Relaxed structures: CrPt6In

In CrPt6In, every In atom was replaced by Al, Ga or Pb. Each began in the structure of CrPt6In, and the atoms and the lattice relaxed within its symmetry.

CrPt6Al (P4/mmm), spin-polarized, relaxed in r2SCAN (VASP):
{"group": "P4/mmm", "cell": {"a": 3.899, "c": 7.793}, "sites": [["Al", "1b", 0, 0, 0.5], ["Cr", "1a", 0, 0, 0], ["Pt", "1c", 0.5, 0.5, 0], ["Pt", "1d", 0.5, 0.5, 0.5], ["Pt", "4i", 0, 0.5, 0.2523]]}

CrPt6Pb (P4/mmm), spin-polarized, relaxed in r2SCAN (VASP):
{"group": "P4/mmm", "cell": {"a": 3.992, "c": 8.066}, "sites": [["Cr", "1a", 0, 0, 0], ["Pb", "1b", 0, 0, 0.5], ["Pt", "1c", 0.5, 0.5, 0], ["Pt", "1d", 0.5, 0.5, 0.5], ["Pt", "4i", 0, 0.5, 0.2332]]}

CrPt6Al (P4/mmm), held on the lattice of CrPt6In, spin-polarized, relaxed in PBEsol (VASP):
{"group": "P4/mmm", "cell": {"a": 3.922, "c": 7.877}, "sites": [["Al", "1b", 0, 0, 0.5], ["Cr", "1a", 0, 0, 0], ["Pt", "1c", 0.5, 0.5, 0], ["Pt", "1d", 0.5, 0.5, 0.5], ["Pt", "4i", 0, 0.5, 0.2481]]}

CrPt6Al (P4/mmm), held on the lattice of CrPt6In, spin-polarized, relaxed in r2SCAN (VASP):
{"group": "P4/mmm", "cell": {"a": 3.958, "c": 7.938}, "sites": [["Al", "1b", 0, 0, 0.5], ["Cr", "1a", 0, 0, 0], ["Pt", "1c", 0.5, 0.5, 0], ["Pt", "1d", 0.5, 0.5, 0.5], ["Pt", "4i", 0, 0.5, 0.253]]}
